Relaxed structures: InSbTe3

In a sheet of InSbTe3, every In atom was replaced by Al, Sc, Ga or Bi. Each began in the structure of InSbTe3, and the atoms and the in-plane lattice relaxed within its symmetry.

A sheet of AlSbTe3, relaxed in PBEsol (VASP):
5
Lattice="4.0952 0 0 -2.0476 3.5466 0 0 0 19.8118" pbc="T T F"
Te 2.048 1.182 6.518
Al 0 2.364 7.875
Te 0 0 9.649
Sb 2.048 1.182 11.714
Te 0 2.364 13.471

A sheet of GaSbTe3, held on the lattice of InSbTe3, relaxed in PBEsol (VASP):
5
Lattice="4.2406 0 0 -2.1203 3.6725 0 0 0 20.1052" pbc="T T F"
Te 2.12 1.224 6.759
Ga 0 2.448 8.054
Te 0 0 9.881
Sb 2.12 1.224 11.797
Te 0 2.448 13.495
